Relaxed structures: YPtBi

In YPtBi, every Pt atom was replaced by Ni or Pd. Each began in the structure of YPtBi, and the atoms and the lattice relaxed within its symmetry.

YNiBi (F-43m), held on the lattice of YPtBi, spin-polarized, relaxed in r2SCAN (VASP):
{"group": "F-43m", "cell": {"a": 6.706}, "sites": [["Bi", "4a", 0, 0, 0], ["Ni", "4d", 0.25, 0.25, 0.75], ["Y", "4b", 0, 0, 0.5]]}
